Relaxed structures: Ge5Si2C

A uniaxial stress strained Ge5Si2C along [11-20]. Positive strain is tensile. Indices refer to the conventional cell of the ordered crystal (P3m1). The atoms and the rest of the lattice relaxed, so that the only stress is the imposed one.

Ge5Si2C (P3m1), relaxed in r2SCAN:
{"group": "P3m1", "cell": {"a": 3.79, "c": 12.424}, "sites": [["C", "1a", 0, 0, 0.5833], ["Ge", "1a", 0, 0, 0.9037], ["Ge", "1b", "1/3", "2/3", 0.1642], ["Ge", "1b", "1/3", "2/3", 0.361], ["Ge", "1c", "2/3", "1/3", 0.6315], ["Ge", "1c", "2/3", "1/3", 0.8296], ["Si", "1a", 0, 0, 0.0955], ["Si", "1a", 0, 0, 0.4313]]}

Ge5Si2C (P3m1), relaxed in PBEsol:
{"group": "P3m1", "cell": {"a": 3.779, "c": 12.434}, "sites": [["C", "1a", 0, 0, 0.5841], ["Ge", "1a", 0, 0, 0.904], ["Ge", "1b", "1/3", "2/3", 0.1648], ["Ge", "1b", "1/3", "2/3", 0.3612], ["Ge", "1c", "2/3", "1/3", 0.6301], ["Ge", "1c", "2/3", "1/3", 0.8283], ["Si", "1a", 0, 0, 0.0952], ["Si", "1a", 0, 0, 0.4323]]}

Ge5Si2C (P3m1), relaxed in HISS:
{"group": "P3m1", "cell": {"a": 3.762, "c": 12.356}, "sites": [["C", "1a", 0, 0, 0.5834], ["Ge", "1a", 0, 0, 0.9034], ["Ge", "1b", "1/3", "2/3", 0.1641], ["Ge", "1b", "1/3", "2/3", 0.361], ["Ge", "1c", "2/3", "1/3", 0.632], ["Ge", "1c", "2/3", "1/3", 0.8297], ["Si", "1a", 0, 0, 0.0954], ["Si", "1a", 0, 0, 0.431]]}

Ge5Si2C (P3m1), relaxed in HSE06:
{"group": "P3m1", "cell": {"a": 3.787, "c": 12.436}, "sites": [["C", "1a", 0, 0, 0.5832], ["Ge", "1a", 0, 0, 0.9037], ["Ge", "1b", "1/3", "2/3", 0.1641], ["Ge", "1b", "1/3", "2/3", 0.3612], ["Ge", "1c", "2/3", "1/3", 0.6315], ["Ge", "1c", "2/3", "1/3", 0.8296], ["Si", "1a", 0, 0, 0.0955], ["Si", "1a", 0, 0, 0.4312]]}

Ge5Si2C (P3m1), -1.5% uniaxial strain along [11-20], relaxed in r2SCAN:
{"group": "Cm", "cell": {"a": 6.595, "b": 3.733, "c": 12.445, "beta": 90.05}, "sites": [["C", "2a", 0.4981, 0.5, 0.4167], ["Ge", "2a", 0.0005, 0, 0.096], ["Ge", "2a", 0.1685, 0.5, 0.8355], ["Ge", "2a", 0.1691, 0.5, 0.6392], ["Ge", "2a", 0.3312, 0, 0.1708], ["Ge", "2a", 0.3334, 0, 0.3685], ["Si", "2a", 0.4995, 0.5, 0.9047], ["Si", "2a", 0.4998, 0.5, 0.5685]]}

Ge5Si2C (P3m1), -1.5% uniaxial strain along [11-20], relaxed in PBEsol:
{"group": "Cm", "cell": {"a": 6.578, "b": 3.723, "c": 12.457, "beta": 90.04}, "sites": [["C", "2a", 0.4983, 0.5, 0.4159], ["Ge", "2a", 0.0003, 0, 0.0957], ["Ge", "2a", 0.1685, 0.5, 0.8348], ["Ge", "2a", 0.1695, 0.5, 0.639], ["Ge", "2a", 0.3309, 0, 0.1722], ["Ge", "2a", 0.3329, 0, 0.37], ["Si", "2a", 0.0002, 0, 0.5674], ["Si", "2a", 0.4994, 0.5, 0.905]]}

Ge5Si2C (P3m1), -1.5% uniaxial strain along [11-20], relaxed in HISS:
{"group": "Cm", "cell": {"a": 6.544, "b": 3.706, "c": 12.378, "beta": 90.05}, "sites": [["C", "2a", 0.4984, 0.5, 0.4165], ["Ge", "2a", 0.0003, 0, 0.0964], ["Ge", "2a", 0.1683, 0.5, 0.8355], ["Ge", "2a", 0.1689, 0.5, 0.6393], ["Ge", "2a", 0.3312, 0, 0.1708], ["Ge", "2a", 0.3336, 0, 0.368], ["Si", "2a", 0.4994, 0.5, 0.9048], ["Si", "2a", 0.4998, 0.5, 0.5687]]}

Ge5Si2C (P3m1), -1.5% uniaxial strain along [11-20], relaxed in HSE06:
{"group": "Cm", "cell": {"a": 6.589, "b": 3.73, "c": 12.458, "beta": 90.05}, "sites": [["C", "2a", 0.4984, 0.5, 0.4167], ["Ge", "2a", 0.0004, 0, 0.0961], ["Ge", "2a", 0.1683, 0.5, 0.8355], ["Ge", "2a", 0.169, 0.5, 0.639], ["Ge", "2a", 0.3312, 0, 0.1709], ["Ge", "2a", 0.3335, 0, 0.3685], ["Si", "2a", 0.4994, 0.5, 0.9047], ["Si", "2a", 0.4998, 0.5, 0.5685]]}

Ge5Si2C (P3m1), -0.75% uniaxial strain along [11-20], relaxed in r2SCAN:
{"group": "Cm", "cell": {"a": 6.58, "b": 3.762, "c": 12.435, "beta": 90.03}, "sites": [["C", "2a", 0.4991, 0.5, 0.4167], ["Ge", "2a", 0.0002, 0, 0.0962], ["Ge", "2a", 0.1676, 0.5, 0.8357], ["Ge", "2a", 0.1678, 0.5, 0.6391], ["Ge", "2a", 0.3323, 0, 0.1706], ["Ge", "2a", 0.3333, 0, 0.3685], ["Si", "2a", 0.4998, 0.5, 0.9046], ["Si", "2a", 0.4999, 0.5, 0.5686]]}

Ge5Si2C (P3m1), -0.75% uniaxial strain along [11-20], relaxed in PBEsol:
{"group": "Cm", "cell": {"a": 6.562, "b": 3.751, "c": 12.445, "beta": 90.02}, "sites": [["C", "2a", 0.4992, 0.5, 0.4159], ["Ge", "2a", 0.0002, 0, 0.0959], ["Ge", "2a", 0.1676, 0.5, 0.835], ["Ge", "2a", 0.1681, 0.5, 0.6389], ["Ge", "2a", 0.3321, 0, 0.172], ["Ge", "2a", 0.3331, 0, 0.3699], ["Si", "2a", 0.0001, 0, 0.5675], ["Si", "2a", 0.4997, 0.5, 0.9049]]}

Ge5Si2C (P3m1), -0.75% uniaxial strain along [11-20], relaxed in HISS:
{"group": "Cm", "cell": {"a": 6.53, "b": 3.734, "c": 12.367, "beta": 90.02}, "sites": [["C", "2a", 0.4992, 0.5, 0.4165], ["Ge", "2a", 0.0002, 0, 0.0965], ["Ge", "2a", 0.1675, 0.5, 0.8357], ["Ge", "2a", 0.1678, 0.5, 0.6392], ["Ge", "2a", 0.3323, 0, 0.1706], ["Ge", "2a", 0.3334, 0, 0.368], ["Si", "2a", 0.4997, 0.5, 0.9047], ["Si", "2a", 0.4999, 0.5, 0.5688]]}

Ge5Si2C (P3m1), -0.75% uniaxial strain along [11-20], relaxed in HSE06:
{"group": "Cm", "cell": {"a": 6.574, "b": 3.759, "c": 12.447, "beta": 90.02}, "sites": [["C", "2a", 0.4992, 0.5, 0.4168], ["Ge", "2a", 0.0002, 0, 0.0962], ["Ge", "2a", 0.1675, 0.5, 0.8357], ["Ge", "2a", 0.1678, 0.5, 0.6389], ["Ge", "2a", 0.3323, 0, 0.1706], ["Ge", "2a", 0.3334, 0, 0.3685], ["Si", "2a", 0.4997, 0.5, 0.9046], ["Si", "2a", 0.4999, 0.5, 0.5687]]}

Ge5Si2C (P3m1), +0.75% uniaxial strain along [11-20], relaxed in r2SCAN:
{"group": "Cm", "cell": {"a": 6.55, "b": 3.818, "c": 12.415, "beta": 90.03}, "sites": [["C", "2a", 0.499, 0.5, 0.4168], ["Ge", "2a", 0.0001, 0, 0.0964], ["Ge", "2a", 0.1655, 0.5, 0.1702], ["Ge", "2a", 0.1666, 0.5, 0.3685], ["Ge", "2a", 0.3344, 0, 0.836], ["Ge", "2a", 0.3345, 0, 0.6389], ["Si", "2a", 0.4999, 0.5, 0.5688], ["Si", "2a", 0.4999, 0.5, 0.9044]]}

Ge5Si2C (P3m1), +0.75% uniaxial strain along [11-20], relaxed in PBEsol:
{"group": "Cm", "cell": {"a": 6.53, "b": 3.808, "c": 12.422, "beta": 90.02}, "sites": [["C", "2a", 0.4991, 0.5, 0.4159], ["Ge", "2a", 0.0002, 0, 0.0962], ["Ge", "2a", 0.1654, 0.5, 0.1715], ["Ge", "2a", 0.1664, 0.5, 0.3699], ["Ge", "2a", 0.3343, 0, 0.8353], ["Ge", "2a", 0.3348, 0, 0.6387], ["Si", "2a", 0.0001, 0, 0.5678], ["Si", "2a", 0.4997, 0.5, 0.9047]]}

Ge5Si2C (P3m1), +0.75% uniaxial strain along [11-20], relaxed in HISS:
{"group": "Cm", "cell": {"a": 6.503, "b": 3.79, "c": 12.346, "beta": 90.02}, "sites": [["C", "2a", 0.4992, 0.5, 0.4166], ["Ge", "2a", 0.0002, 0, 0.0968], ["Ge", "2a", 0.1656, 0.5, 0.1701], ["Ge", "2a", 0.1667, 0.5, 0.368], ["Ge", "2a", 0.3342, 0, 0.8361], ["Ge", "2a", 0.3344, 0, 0.6389], ["Si", "2a", 0.4998, 0.5, 0.9044], ["Si", "2a", 0.4999, 0.5, 0.5691]]}

Ge5Si2C (P3m1), +0.75% uniaxial strain along [11-20], relaxed in HSE06:
{"group": "Cm", "cell": {"a": 6.546, "b": 3.816, "c": 12.426, "beta": 90.02}, "sites": [["C", "2a", 0.4992, 0.5, 0.4168], ["Ge", "2a", 0.0002, 0, 0.0964], ["Ge", "2a", 0.1656, 0.5, 0.1702], ["Ge", "2a", 0.1667, 0.5, 0.3685], ["Ge", "2a", 0.3342, 0, 0.836], ["Ge", "2a", 0.3345, 0, 0.6387], ["Si", "2a", 0.4997, 0.5, 0.9043], ["Si", "2a", 0.4999, 0.5, 0.569]]}

Ge5Si2C (P3m1), +1.5% uniaxial strain along [11-20], relaxed in r2SCAN:
{"group": "Cm", "cell": {"a": 6.535, "b": 3.847, "c": 12.404, "beta": 90.05}, "sites": [["C", "2a", 0.498, 0.5, 0.4168], ["Ge", "2a", 0.0003, 0, 0.0965], ["Ge", "2a", 0.1645, 0.5, 0.1699], ["Ge", "2a", 0.1666, 0.5, 0.3685], ["Ge", "2a", 0.3354, 0, 0.8362], ["Ge", "2a", 0.3356, 0, 0.6388], ["Si", "2a", 0.4997, 0.5, 0.569], ["Si", "2a", 0.4998, 0.5, 0.9043]]}

Ge5Si2C (P3m1), +1.5% uniaxial strain along [11-20], relaxed in PBEsol:
{"group": "Cm", "cell": {"a": 6.514, "b": 3.836, "c": 12.411, "beta": 90.04}, "sites": [["C", "2a", 0.4983, 0.5, 0.4159], ["Ge", "2a", 0.0003, 0, 0.0963], ["Ge", "2a", 0.1642, 0.5, 0.1712], ["Ge", "2a", 0.1661, 0.5, 0.3699], ["Ge", "2a", 0.3353, 0, 0.8355], ["Ge", "2a", 0.3362, 0, 0.6386], ["Si", "2a", 0.0002, 0, 0.5679], ["Si", "2a", 0.4995, 0.5, 0.9046]]}

Ge5Si2C (P3m1), +1.5% uniaxial strain along [11-20], relaxed in HISS:
{"group": "Cm", "cell": {"a": 6.49, "b": 3.819, "c": 12.335, "beta": 90.04}, "sites": [["C", "2a", 0.4984, 0.5, 0.4166], ["Ge", "2a", 0.0003, 0, 0.0969], ["Ge", "2a", 0.1645, 0.5, 0.1699], ["Ge", "2a", 0.1668, 0.5, 0.368], ["Ge", "2a", 0.3351, 0, 0.8362], ["Ge", "2a", 0.3355, 0, 0.6388], ["Si", "2a", 0.4996, 0.5, 0.9043], ["Si", "2a", 0.4998, 0.5, 0.5692]]}

Ge5Si2C (P3m1), +1.5% uniaxial strain along [11-20], relaxed in HSE06:
{"group": "Cm", "cell": {"a": 6.532, "b": 3.844, "c": 12.415, "beta": 90.04}, "sites": [["C", "2a", 0.4984, 0.5, 0.4169], ["Ge", "2a", 0.0003, 0, 0.0966], ["Ge", "2a", 0.1645, 0.5, 0.1699], ["Ge", "2a", 0.1667, 0.5, 0.3685], ["Ge", "2a", 0.3351, 0, 0.8362], ["Ge", "2a", 0.3356, 0, 0.6386], ["Si", "2a", 0.4995, 0.5, 0.9042], ["Si", "2a", 0.4998, 0.5, 0.5691]]}

Ge5Si2C (P3m1), +1.5% uniaxial strain along [11-20], other dimensions held, relaxed in r2SCAN:
{"group": "Cm", "cell": {"a": 6.564, "b": 3.847, "c": 12.425, "beta": 90.0}, "sites": [["C", "2a", 0.4985, 0.5, 0.5831], ["Ge", "2a", 0.0003, 0, 0.9034], ["Ge", "2a", 0.165, 0.5, 0.8302], ["Ge", "2a", 0.1667, 0.5, 0.6315], ["Ge", "2a", 0.3349, 0, 0.3613], ["Ge", "2a", 0.335, 0, 0.1638], ["Si", "2a", 0.4997, 0.5, 0.431], ["Si", "2a", 0.4999, 0.5, 0.0957]]}

Ge5Si2C (P3m1), +1.5% uniaxial strain along [11-20], other dimensions held, relaxed in PBEsol:
{"group": "Cm", "cell": {"a": 6.546, "b": 3.836, "c": 12.434, "beta": 90.0}, "sites": [["C", "2a", 0.4987, 0.5, 0.5839], ["Ge", "2a", 0.0003, 0, 0.9037], ["Ge", "2a", 0.1648, 0.5, 0.8289], ["Ge", "2a", 0.1663, 0.5, 0.6301], ["Ge", "2a", 0.3349, 0, 0.1644], ["Ge", "2a", 0.3353, 0, 0.3615], ["Si", "2a", 0, 0, 0.432], ["Si", "2a", 0.4997, 0.5, 0.0955]]}

Ge5Si2C (P3m1), +1.5% uniaxial strain along [11-20], other dimensions held, relaxed in HISS:
{"group": "Cm", "cell": {"a": 6.516, "b": 3.819, "c": 12.357, "beta": 90.0}, "sites": [["C", "2a", 0.4987, 0.5, 0.5832], ["Ge", "2a", 0.0003, 0, 0.9031], ["Ge", "2a", 0.165, 0.5, 0.8302], ["Ge", "2a", 0.1669, 0.5, 0.632], ["Ge", "2a", 0.3348, 0, 0.1637], ["Ge", "2a", 0.3349, 0, 0.3613], ["Si", "2a", 0.4997, 0.5, 0.0957], ["Si", "2a", 0.4997, 0.5, 0.4308]]}

Ge5Si2C (P3m1), +1.5% uniaxial strain along [11-20], other dimensions held, relaxed in HSE06:
{"group": "Cm", "cell": {"a": 6.56, "b": 3.844, "c": 12.436, "beta": 90.0}, "sites": [["C", "2a", 0.4987, 0.5, 0.583], ["Ge", "2a", 0.0003, 0, 0.9034], ["Ge", "2a", 0.165, 0.5, 0.8302], ["Ge", "2a", 0.1668, 0.5, 0.6315], ["Ge", "2a", 0.3348, 0, 0.1638], ["Ge", "2a", 0.3349, 0, 0.3615], ["Si", "2a", 0.4996, 0.5, 0.0958], ["Si", "2a", 0.4998, 0.5, 0.4309]]}
